Relaxed structures: Ga2Se2Te

In Ga2Se2Te, one Ga atom in 16 was replaced by Zn, Ge or Sn. All runs used one cell of 40 atoms, in which the atoms and the lattice relaxed.

Ga2Se2Te (I41md), relaxed in vdW-DF3-opt1 (Quantum ESPRESSO):
{"group": "I4_1md", "cell": {"a": 7.269, "c": 10.637}, "sites": [["Ga", "8b", 0, 0.2259, 0.75], ["Se", "8b", 0, 0.2471, 0.9775], ["Te", "4a", 0, 0, 0.3454]]}

Zn substituting for Ga in Ga2Se2Te (I41md), 1 in 16, spin-polarized, relaxed in r2SCAN (our DFT code):
40
Lattice="7.315 -7.337 -0.0173 -7.315 -7.337 -0.0173 0 -7.3625 -10.866" pbc="T T T"
Ga -0.002 -16.343 -10.881
Ga 0.002 -9.006 -10.863
Te -3.658 -10.941 -9.76
Te 3.658 -11.088 -9.747
Se 0.041 -20.191 -8.482
Se -0.03 -16.548 -8.468
Se -0.041 -12.854 -8.465
Se 0.03 -9.211 -8.451
Ga 1.649 -18.343 -8.176
Ga -1.649 -11.006 -8.159
Ga -1.655 -18.397 -8.147
Ga 1.655 -11.06 -8.129
Te -3.658 -14.652 -7.061
Te 3.658 -14.689 -7.058
Se -5.479 -11.008 -5.741
Se -1.836 -11.008 -5.741
Se 1.829 -11.046 -5.747
Se 5.486 -11.046 -5.747
Ga -3.658 -12.665 -5.452
Ga 3.658 -12.646 -5.476
Ga -3.658 -9.355 -5.446
Zn 3.658 -9.341 -5.436
Te -0.01 -14.7 -4.332
Te 0.01 -7.363 -4.315
Se 3.658 -12.862 -3.053
Se -3.658 -12.866 -3.036
Se -3.658 -9.17 -3.029
Se 3.658 -9.177 -2.995
Ga 2.034 -7.383 -2.716
Ga 5.281 -7.383 -2.716
Ga -5.301 -7.341 -2.737
Ga -2.014 -7.341 -2.737
Te 0.019 -10.993 -1.616
Te -0.019 -3.656 -1.599
Se -5.484 -7.342 -0.32
Se -1.831 -7.342 -0.32
Se 1.803 -7.316 -0.296
Se 5.512 -7.316 -0.296
Ga 0.023 -13.016 -0.03
Ga -0.023 -5.679 -0.012

Zn substituting for Ga in Ga2Se2Te (I41md), 1 in 16, spin-polarized, relaxed in PBEsol (our DFT code):
40
Lattice="7.2238 -7.2453 -0.0153 -7.2238 -7.2453 -0.0153 0 -7.2678 -10.7333" pbc="T T T"
Ga 0.025 -20.118 -10.757
Ga 0 -16.14 -10.745
Ga -0.025 -12.873 -10.742
Ga 0 -8.895 -10.73
Te 3.612 -10.972 -9.669
Te -3.612 -10.78 -9.687
Se 0.044 -19.97 -8.346
Se -0.033 -16.305 -8.336
Se -0.044 -12.725 -8.331
Se 0.033 -9.06 -8.32
Ga 1.633 -18.109 -8.071
Ga -1.633 -10.863 -8.056
Ga -1.636 -18.167 -8.04
Ga 1.636 -10.922 -8.025
Te -3.612 -14.473 -7.029
Te 3.612 -14.498 -7.018
Se -5.444 -10.869 -5.642
Se -1.78 -10.869 -5.642
Se 1.778 -10.893 -5.643
Se 5.446 -10.893 -5.643
Ga -3.612 -12.521 -5.395
Ga 3.612 -12.488 -5.404
Ga -3.612 -9.232 -5.381
Zn 3.612 -9.205 -5.377
Te -0.008 -14.516 -4.328
Te 0.008 -7.271 -4.313
Se -3.612 -12.678 -2.978
Se 3.612 -12.666 -2.983
Se -3.612 -9.089 -2.966
Se 3.612 -9.104 -2.945
Ga 2.004 -7.294 -2.687
Ga 5.219 -7.294 -2.687
Ga -5.239 -7.25 -2.702
Ga -1.985 -7.25 -2.702
Te 0.026 -10.856 -1.642
Te -0.026 -3.611 -1.626
Se -5.382 -7.254 -0.288
Se -1.842 -7.254 -0.288
Se 1.815 -7.223 -0.269
Se 5.409 -7.223 -0.269

Zn substituting for Ga in Ga2Se2Te (I41md), 1 in 16, spin-polarized, relaxed in HSE06 (our DFT code):
40
Lattice="7.3396 -7.3829 -0.0214 -7.3396 -7.3829 -0.0214 0 -7.4143 -10.9779" pbc="T T T"
Te 3.67 -11.184 -9.831
Te -3.67 -11.004 -9.843
Se 0.058 -20.312 -8.599
Se -0.045 -16.675 -8.587
Se -0.058 -12.929 -8.578
Se 0.045 -9.293 -8.565
Ga -1.66 -18.537 -8.253
Ga 1.652 -18.451 -8.285
Ga -1.652 -11.068 -8.264
Ga 1.66 -11.154 -8.231
Te 3.67 -14.781 -7.126
Te -3.67 -14.733 -7.045
Se -5.494 -11.064 -5.829
Se -1.845 -11.064 -5.829
Se 1.831 -11.137 -5.838
Se 5.509 -11.137 -5.838
Ga 3.67 -12.734 -5.554
Ga -3.67 -9.396 -5.515
Ga -3.67 -12.655 -5.443
Zn 3.67 -9.488 -5.438
Te -0.025 -14.793 -4.346
Te 0.025 -7.411 -4.325
Se -3.67 -12.952 -3.053
Se 3.67 -12.958 -3.123
Se -3.67 -9.212 -3.093
Se 3.67 -9.221 -3.004
Ga -5.316 -7.384 -2.782
Ga -2.024 -7.384 -2.782
Ga 2.04 -7.432 -2.728
Ga 5.3 -7.432 -2.728
Te 0.023 -11.064 -1.607
Te -0.023 -3.681 -1.585
Se -5.513 -7.391 -0.358
Se -1.827 -7.391 -0.358
Se 1.795 -7.36 -0.304
Se 5.545 -7.36 -0.304
Ga 0.029 -13.1 -0.046
Ga -0.005 -9.036 -0.031
Ga -0.029 -5.718 -0.024
Ga 0.005 -1.654 -0.01

Ge substituting for Ga in Ga2Se2Te (I41md), 1 in 16, spin-polarized, relaxed in r2SCAN (our DFT code):
40
Lattice="7.3409 -7.3935 0.0021 -7.3409 -7.3935 0.0021 0 -7.3906 -10.7942" pbc="T T T"
Ga 0.009 -20.518 -10.788
Ga -0.003 -16.448 -10.78
Ga -0.009 -13.124 -10.79
Ga 0.003 -9.055 -10.782
Te -3.67 -11.033 -9.676
Te 3.67 -11.093 -9.65
Se 0.025 -20.313 -8.372
Se -0.017 -16.662 -8.365
Se -0.025 -12.92 -8.374
Se 0.017 -9.269 -8.367
Ga -1.638 -18.513 -8.077
Ga 1.654 -18.47 -8.08
Ga -1.654 -11.076 -8.082
Ga 1.638 -11.119 -8.079
Te -3.67 -14.566 -7.145
Te 3.67 -14.788 -6.992
Se 1.819 -11.178 -5.655
Se 5.521 -11.178 -5.655
Se -5.498 -11.04 -5.666
Se -1.843 -11.04 -5.666
Ge 3.67 -9.419 -5.459
Ga 3.67 -12.789 -5.386
Ga -3.67 -12.691 -5.429
Ga -3.67 -9.403 -5.398
Te -0.003 -14.789 -4.285
Te 0.003 -7.396 -4.287
Se -3.67 -12.985 -3.01
Se 3.67 -12.982 -2.974
Se -3.67 -9.226 -2.981
Se 3.67 -9.25 -2.947
Ga -5.324 -7.409 -2.695
Ga -2.017 -7.409 -2.695
Ga 2.022 -7.408 -2.697
Ga 5.319 -7.408 -2.697
Te 0.004 -11.089 -1.566
Te -0.004 -3.696 -1.568
Se -5.522 -7.4 -0.282
Se -1.819 -7.4 -0.282
Se 1.812 -7.392 -0.28
Se 5.529 -7.392 -0.28

Ge substituting for Ga in Ga2Se2Te (I41md), 1 in 16, spin-polarized, relaxed in PBEsol (our DFT code):
40
Lattice="7.2585 -7.2956 -0.0105 -7.2585 -7.2956 -0.0105 0 -7.3111 -10.6765" pbc="T T T"
Ga 0.009 -20.272 -10.688
Ga 0.002 -16.26 -10.687
Ga -0.009 -12.976 -10.678
Ga -0.002 -8.965 -10.677
Te -3.629 -10.973 -9.629
Te 3.629 -10.959 -9.6
Se 0.017 -20.103 -8.27
Se -0.003 -16.433 -8.275
Se -0.017 -12.807 -8.26
Se 0.003 -9.137 -8.265
Ga -1.62 -18.28 -8.016
Ga 1.639 -18.262 -8.014
Ga -1.639 -10.966 -8.004
Ga 1.62 -10.984 -8.005
Te -3.629 -14.38 -7.126
Te 3.629 -14.578 -6.979
Se 1.766 -11.015 -5.583
Se 5.492 -11.015 -5.583
Se -5.47 -10.9 -5.591
Se -1.789 -10.9 -5.591
Ga -3.629 -12.53 -5.379
Ga -3.629 -9.276 -5.356
Ge 3.629 -9.279 -5.415
Ga 3.629 -12.61 -5.338
Te 0.001 -14.57 -4.305
Te -0.001 -7.275 -4.295
Se -3.629 -12.779 -2.965
Se 3.629 -12.776 -2.929
Se 3.629 -9.158 -2.906
Se -3.629 -9.139 -2.939
Ga -5.265 -7.313 -2.674
Ga -1.994 -7.313 -2.674
Ga 1.995 -7.31 -2.679
Ga 5.264 -7.31 -2.679
Te 0.017 -10.951 -1.617
Te -0.017 -3.656 -1.606
Se -5.428 -7.315 -0.263
Se -1.83 -7.315 -0.263
Se 1.827 -7.302 -0.266
Se 5.432 -7.302 -0.266

Ge substituting for Ga in Ga2Se2Te (I41md), 1 in 16, spin-polarized, relaxed in HSE06 (our DFT code):
40
Lattice="7.3586 -7.4112 -0.0003 -7.3586 -7.4112 -0.0003 0 -7.4118 -10.8711" pbc="T T T"
Ga 0.009 -20.572 -10.867
Ga -0.003 -16.494 -10.86
Ga -0.009 -13.161 -10.866
Ga 0.003 -9.082 -10.86
Te -3.679 -11.067 -9.728
Te 3.679 -11.129 -9.7
Se 0.026 -20.361 -8.445
Se -0.016 -16.718 -8.44
Se -0.026 -12.949 -8.445
Se 0.016 -9.306 -8.44
Ga -1.641 -18.564 -8.138
Ga 1.66 -18.521 -8.141
Ga 1.641 -11.153 -8.138
Ga -1.66 -11.109 -8.14
Te -3.679 -14.602 -7.168
Te 3.679 -14.82 -7.025
Se 1.831 -11.204 -5.71
Se 5.528 -11.204 -5.71
Se -5.504 -11.064 -5.719
Se -1.855 -11.064 -5.719
Ga -3.679 -12.718 -5.463
Ge 3.679 -9.445 -5.506
Ga 3.679 -12.818 -5.425
Ga -3.679 -9.422 -5.439
Te -0.001 -14.825 -4.299
Te 0.001 -7.413 -4.298
Se -3.679 -13.02 -3.041
Se 3.679 -13.02 -3.008
Se 3.679 -9.259 -2.993
Se -3.679 -9.238 -3.016
Ga -5.337 -7.426 -2.715
Ga -2.022 -7.426 -2.715
Ga 2.025 -7.423 -2.719
Ga 5.333 -7.423 -2.719
Te 0.002 -11.118 -1.559
Te -0.002 -3.707 -1.559
Se -5.544 -7.419 -0.296
Se -1.815 -7.419 -0.296
Se 1.808 -7.412 -0.297
Se 5.551 -7.412 -0.297

Sn substituting for Ga in Ga2Se2Te (I41md), 1 in 16, relaxed in r2SCAN (our DFT code):
40
Lattice="7.3467 -7.4086 -0.0429 -7.3467 -7.4086 -0.0429 0 -7.4724 -10.9073" pbc="T T T"
Ga 0.006 -16.52 -10.937
Ga -0.006 -9.111 -10.894
Te 3.673 -11.186 -9.794
Te -3.673 -11.122 -9.808
Se 0.06 -20.405 -8.564
Se -0.034 -16.757 -8.526
Se -0.06 -12.997 -8.522
Se 0.034 -9.348 -8.484
Ga -1.633 -18.634 -8.272
Ga 1.658 -18.545 -8.241
Ga 1.633 -11.226 -8.23
Ga -1.658 -11.137 -8.198
Te -3.673 -14.494 -7.445
Te 3.673 -14.88 -7.142
Se 1.794 -11.311 -5.81
Se 5.552 -11.311 -5.81
Se -5.503 -11.096 -5.779
Se -1.844 -11.096 -5.779
Ga -3.673 -12.748 -5.588
Ga 3.673 -12.878 -5.544
Ga -3.673 -9.465 -5.489
Sn 3.673 -9.352 -5.509
Te -0.039 -14.877 -4.351
Te 0.039 -7.469 -4.308
Se -3.673 -13.076 -3.166
Se 3.673 -13.065 -3.127
Se -3.673 -9.289 -3.064
Se 3.673 -9.323 -2.771
Ga -5.327 -7.472 -2.766
Ga -2.019 -7.472 -2.766
Ga 2.035 -7.466 -2.68
Ga 5.312 -7.466 -2.68
Te 0.042 -11.071 -1.626
Te -0.042 -3.663 -1.583
Se -5.515 -7.42 -0.35
Se -1.832 -7.42 -0.35
Se 1.796 -7.345 -0.276
Se 5.551 -7.345 -0.276
Ga 0.054 -13.127 -0.076
Ga -0.054 -5.718 -0.033

Sn substituting for Ga in Ga2Se2Te (I41md), 1 in 16, relaxed in PBEsol (our DFT code):
40
Lattice="7.2677 -7.2993 -0.0492 -7.2677 -7.2993 -0.0492 0 -7.3722 -10.7752" pbc="T T T"
Ga 0.023 -16.279 -10.811
Ga -0.023 -8.979 -10.762
Te -3.634 -11.049 -9.756
Te 3.634 -11.017 -9.727
Se 0.043 -20.143 -8.442
Se -0.014 -16.478 -8.407
Se -0.043 -12.843 -8.393
Se 0.014 -9.179 -8.358
Ga -1.621 -18.343 -8.183
Ga 1.642 -18.293 -8.158
Ga -1.642 -10.994 -8.109
Ga 1.621 -11.044 -8.133
Te -3.634 -14.264 -7.487
Te 3.634 -14.643 -7.104
Se 1.759 -11.094 -5.715
Se 5.509 -11.094 -5.715
Se -5.472 -10.943 -5.695
Se -1.796 -10.943 -5.695
Ga -3.634 -12.583 -5.567
Ga 3.634 -12.661 -5.48
Ga -3.634 -9.323 -5.428
Sn 3.634 -9.142 -5.426
Te -0.04 -14.682 -4.349
Te 0.04 -7.383 -4.3
Se -3.634 -12.903 -3.154
Se 3.634 -12.856 -3.07
Se -3.634 -9.21 -3.003
Se 3.634 -9.274 -2.677
Ga -5.272 -7.383 -2.733
Ga -1.996 -7.383 -2.733
Ga 2.014 -7.404 -2.651
Ga 5.254 -7.404 -2.651
Te 0.077 -10.894 -1.665
Te -0.077 -3.594 -1.616
Se -5.427 -7.315 -0.32
Se -1.841 -7.315 -0.32
Se 1.816 -7.218 -0.251
Se 5.452 -7.218 -0.251
Ga 0.054 -12.923 -0.088
Ga -0.054 -5.623 -0.038

Sn substituting for Ga in Ga2Se2Te (I41md), 1 in 16, relaxed in vdW-DF3-opt1 (Quantum ESPRESSO):
40
Lattice="7.2737 -7.306 -0.0388 -7.2737 -7.306 -0.0388 0 -7.3641 -10.7033" pbc="T T T"
Ga 0.017 -16.285 -10.725
Ga -0.017 -8.979 -10.687
Te -3.637 -11.045 -9.716
Te 3.637 -11.009 -9.7
Se 0.042 -20.148 -8.349
Se -0.021 -16.465 -8.312
Se -0.042 -12.842 -8.31
Se 0.021 -9.159 -8.273
Ga -1.631 -18.343 -8.108
Ga 1.644 -18.285 -8.082
Ga 1.631 -11.037 -8.07
Ga -1.644 -10.979 -8.044
Te -3.637 -14.272 -7.471
Te 3.637 -14.659 -7.08
Se 1.754 -11.102 -5.644
Se 5.52 -11.102 -5.644
Se -5.484 -10.95 -5.623
Se -1.79 -10.95 -5.623
Ga -3.637 -12.599 -5.519
Ga 3.637 -12.675 -5.431
Ga -3.637 -9.326 -5.379
Sn 3.637 -9.142 -5.383
Te -0.041 -14.679 -4.348
Te 0.041 -7.373 -4.309
Se -3.637 -12.905 -3.096
Se 3.637 -12.858 -3.015
Se -3.637 -9.223 -2.948
Ga -5.282 -7.386 -2.71
Ga -1.992 -7.386 -2.71
Se 3.637 -9.294 -2.635
Ga 2.012 -7.412 -2.627
Ga 5.262 -7.412 -2.627
Te 0.049 -10.908 -1.683
Te -0.049 -3.602 -1.644
Se -5.426 -7.316 -0.292
Se -1.848 -7.316 -0.292
Se 1.825 -7.232 -0.22
Se 5.448 -7.232 -0.22
Ga 0.048 -12.931 -0.071
Ga -0.048 -5.625 -0.032

Sn substituting for Ga in Ga2Se2Te (I41md), 1 in 16, relaxed in HSE06 (our DFT code):
40
Lattice="7.3622 -7.4341 -0.048 -7.3622 -7.4341 -0.048 0 -7.5052 -10.9909" pbc="T T T"
Ga 0.059 -20.681 -11.074
Ga 0.005 -16.589 -11.026
Ga -0.059 -13.247 -11.026
Ga -0.005 -9.155 -10.978
Te 3.681 -11.246 -9.854
Te -3.681 -11.135 -9.849
Se 0.065 -20.483 -8.649
Se -0.04 -16.839 -8.612
Se -0.065 -13.048 -8.601
Se 0.04 -9.405 -8.564
Ga -1.636 -18.719 -8.347
Ga 1.662 -18.619 -8.304
Ga 1.636 -11.285 -8.299
Ga -1.662 -11.185 -8.256
Te -3.681 -14.541 -7.453
Te 3.681 -14.937 -7.191
Se 1.8 -11.37 -5.875
Se 5.562 -11.37 -5.875
Se -5.51 -11.13 -5.832
Se -1.852 -11.13 -5.832
Ga 3.681 -12.936 -5.594
Ga -3.681 -12.78 -5.615
Sn 3.681 -9.412 -5.574
Ga -3.681 -9.495 -5.538
Te -0.036 -14.928 -4.376
Te 0.036 -7.494 -4.328
Se -3.681 -13.107 -3.19
Se 3.681 -13.116 -3.17
Se -3.681 -9.306 -3.109
Se 3.681 -9.319 -2.846
Ga -5.339 -7.494 -2.79
Ga -2.023 -7.494 -2.79
Ga 2.035 -7.472 -2.71
Ga 5.327 -7.472 -2.71
Te 0.051 -11.113 -1.621
Te -0.051 -3.679 -1.573
Se -5.532 -7.45 -0.369
Se -1.83 -7.45 -0.369
Se 1.788 -7.375 -0.299
Se 5.574 -7.375 -0.299
